Relaxed structures: PdTa2S4Se2

The amount of As in a sheet of PdTa2S4Se2 was varied, by putting it in place of one Se atom (10-fold site) in cells of 27 and 18 atoms. In each cell the atoms and the in-plane lattice relaxed.

A sheet of PdTa2S4Se2, relaxed in PBEsol (VASP):
9
Lattice="9.2606 -0.0119 0 -0.5724 3.2172 0 0 0 16.7842" pbc="T T F"
S 1.4 0.249 6.492
Se 4.381 0.779 6.796
S 6.79 2.868 7.068
Ta 2.343 2.076 7.843
Pd 0.014 0.002 8.341
Ta 6.29 1.119 8.735
S 4.321 2.428 9.454
S 1.962 0.349 9.568
Se 7.252 2.95 10.303

As substituting for Se (10-fold site) in a sheet of PdTa2S4Se2, 16.7% As, relaxed in PBEsol (VASP):
27
Lattice="1.702 -9.5657 0 8.2347 6.3994 0 0 0 16.7842" pbc="T T F"
S 2.53 -6.119 6.489
S 1.966 -2.95 6.489
S 1.429 0.254 6.483
Se 5.542 -5.622 6.751
Se 4.965 -2.377 6.751
S 8.022 -3.507 7.01
S 7.5 -0.303 7.047
S 6.935 2.871 7.047
As 4.448 0.791 7.136
Ta 3.507 -4.31 7.84
Ta 4.005 -7.495 7.9
Ta 2.876 -1.15 7.9
Pd 9.923 -3.169 8.322
Pd 1.156 -6.366 8.359
Pd 0.591 -3.192 8.359
Ta 6.945 -2.072 8.675
Ta 6.518 1.16 8.745
Ta 5.804 4.34 8.675
S 4.979 -0.703 9.341
S 4.431 2.377 9.341
S 5.522 -3.952 9.431
S 3.097 -6.001 9.594
S 2.539 -2.865 9.594
S 1.901 0.338 9.609
Se 8.459 -3.429 10.275
Se 7.937 -0.291 10.321
Se 7.35 3.011 10.321

As substituting for Se (10-fold site) in a sheet of PdTa2S4Se2, 25% As, relaxed in PBEsol (VASP):
18
Lattice="9.3954 0.0552 0 -1.1153 6.3395 0 0 0 16.7842" pbc="T T F"
S 1.506 0.27 6.419
S 0.745 3.427 6.544
Se 3.814 3.984 6.714
S 6.919 2.852 7.022
S 6.448 6.06 7.023
As 4.461 0.821 7.085
Ta 2.311 2.063 7.881
Ta 1.774 5.22 7.906
Pd 0.089 0.002 8.29
Pd 8.766 3.241 8.405
Ta 6.525 1.17 8.733
Ta 5.848 4.313 8.655
S 4.435 2.383 9.296
S 3.898 5.629 9.356
S 1.973 0.373 9.615
S 1.338 3.519 9.619
Se 6.96 6.088 10.244
Se 7.271 2.969 10.394
